Relaxed structures: Au3Ag

Films of Au3Ag with (0001) faces were cut to different thicknesses. Each has the bulk's composition, and bare surfaces. The in-plane lattice was held at the bulk's, and all atoms relaxed.

Au3Ag (P63/mmc), relaxed in MS0 (VASP):
{"group": "P6_3/mmc", "cell": {"a": 5.671, "c": 4.826}, "sites": [["Ag", "2d", "1/3", "2/3", 0.75], ["Au", "6h", 0.1667, 0.3334, 0.25]]}

The (0001) surface of Au3Ag (P63/mmc), 4.8 Å film, relaxed in r2SCAN (VASP):
8
Lattice="5.7725 0 0 -2.8863 4.9992 0 0 0 15.3953" pbc="T T F"
Au 0 1.671 6.449
Au -1.439 4.164 6.449
Au 1.439 4.164 6.449
Ag 2.886 1.666 6.466
Au 1.447 0.835 8.946
Au 4.326 0.835 8.946
Ag 0 3.333 8.929
Au 2.886 3.329 8.946

The (0001) surface of Au3Ag (P63/mmc), 4.8 Å film, relaxed in PBEsol (VASP):
8
Lattice="5.7081 0 0 -2.8541 4.9434 0 0 0 15.3953" pbc="T T F"
Ag 2.854 1.648 6.474
Au 0 1.653 6.481
Au -1.423 4.117 6.481
Au 1.423 4.117 6.481
Au 1.431 0.826 8.915
Au 4.277 0.826 8.915
Ag 0 3.296 8.922
Au 2.854 3.291 8.915

The (0001) surface of Au3Ag (P63/mmc), 4.8 Å film, relaxed in MS0 (VASP):
8
Lattice="5.6714 0 0 -2.8357 4.9116 0 0 0 15.3953" pbc="T T F"
Ag 2.836 1.637 6.421
Au 0 1.643 6.472
Au -1.412 4.09 6.472
Au 1.412 4.09 6.472
Au 1.423 0.822 8.924
Au 4.248 0.822 8.924
Au 2.836 3.268 8.924
Ag 0 3.274 8.974

The (0001) surface of Au3Ag (P63/mmc), 7.2 Å film, relaxed in r2SCAN (VASP):
12
Lattice="5.7725 0 0 -2.8863 4.9992 0 0 0 17.7905" pbc="T T F"
Au 0 1.672 6.448
Ag 2.886 1.666 6.419
Au -1.438 4.163 6.448
Au 1.438 4.163 6.448
Au 1.453 0.839 8.895
Au 4.319 0.839 8.895
Ag 0 3.333 8.895
Au 2.886 3.321 8.895
Au 0 1.672 11.343
Au -1.438 4.163 11.343
Au 1.438 4.163 11.343
Ag 2.886 1.666 11.371

The (0001) surface of Au3Ag (P63/mmc), 7.2 Å film, relaxed in PBEsol (VASP):
12
Lattice="5.7081 0 0 -2.8541 4.9434 0 0 0 17.7905" pbc="T T F"
Ag 2.854 1.648 6.467
Au 0 1.655 6.498
Au -1.421 4.116 6.498
Au 1.421 4.116 6.498
Au 1.435 0.829 8.895
Au 4.273 0.829 8.895
Ag 0 3.296 8.895
Au 2.854 3.286 8.895
Ag 2.854 1.648 11.323
Au 0 1.655 11.293
Au -1.421 4.116 11.293
Au 1.421 4.116 11.293

The (0001) surface of Au3Ag (P63/mmc), 7.2 Å film, relaxed in MS0 (VASP):
12
Lattice="5.6714 0 0 -2.8357 4.9116 0 0 0 17.7905" pbc="T T F"
Ag 2.836 1.637 6.415
Au 0 1.642 6.482
Au -1.413 4.09 6.482
Au 1.413 4.09 6.482
Au 1.425 0.823 8.895
Au 4.246 0.823 8.895
Ag 0 3.274 8.895
Au 2.836 3.266 8.895
Au 0 1.642 11.308
Au -1.413 4.09 11.308
Au 1.413 4.09 11.308
Ag 2.836 1.637 11.375

The (0001) surface of Au3Ag (P63/mmc), 9.6 Å film, relaxed in r2SCAN (VASP):
16
Lattice="5.7725 0 0 -2.8863 4.9992 0 0 0 20.1858" pbc="T T F"
Au 0 1.671 6.466
Ag 2.886 1.666 6.463
Au -1.439 4.164 6.466
Au 1.439 4.164 6.466
Au 1.451 0.838 8.903
Au 4.322 0.838 8.903
Ag 0 3.333 8.875
Au 2.886 3.324 8.903
Au 0 1.675 11.283
Ag 2.886 1.666 11.311
Au -1.436 4.162 11.283
Au 1.436 4.162 11.283
Au 1.447 0.835 13.719
Au 4.326 0.835 13.719
Ag 0 3.333 13.723
Au 2.886 3.328 13.719

The (0001) surface of Au3Ag (P63/mmc), 9.6 Å film, relaxed in PBEsol (VASP):
16
Lattice="5.7081 0 0 -2.8541 4.9434 0 0 0 20.1858" pbc="T T F"
Ag 2.854 1.648 6.509
Au 0 1.651 6.512
Au -1.424 4.118 6.512
Au 1.424 4.118 6.512
Au 1.433 0.827 8.915
Au 4.275 0.827 8.915
Ag 0 3.296 8.888
Au 2.854 3.288 8.915
Ag 2.854 1.648 11.298
Au 0 1.655 11.27
Au -1.421 4.116 11.27
Au 1.421 4.116 11.27
Au 1.43 0.825 13.674
Au 4.278 0.825 13.674
Ag 0 3.296 13.677
Au 2.854 3.292 13.674

The (0001) surface of Au3Ag (P63/mmc), 9.6 Å film, relaxed in MS0 (VASP):
16
Lattice="5.6714 0 0 -2.8357 4.9116 0 0 0 20.1858" pbc="T T F"
Au 0 1.639 6.479
Ag 2.836 1.637 6.457
Au -1.417 4.092 6.479
Au 1.417 4.092 6.479
Au 1.423 0.821 8.909
Au 4.249 0.821 8.909
Ag 0 3.274 8.873
Au 2.836 3.269 8.909
Au 0 1.643 11.277
Ag 2.836 1.637 11.312
Au -1.413 4.09 11.277
Au 1.413 4.09 11.277
Au 1.419 0.819 13.707
Au 4.252 0.819 13.707
Ag 0 3.274 13.729
Au 2.836 3.273 13.707
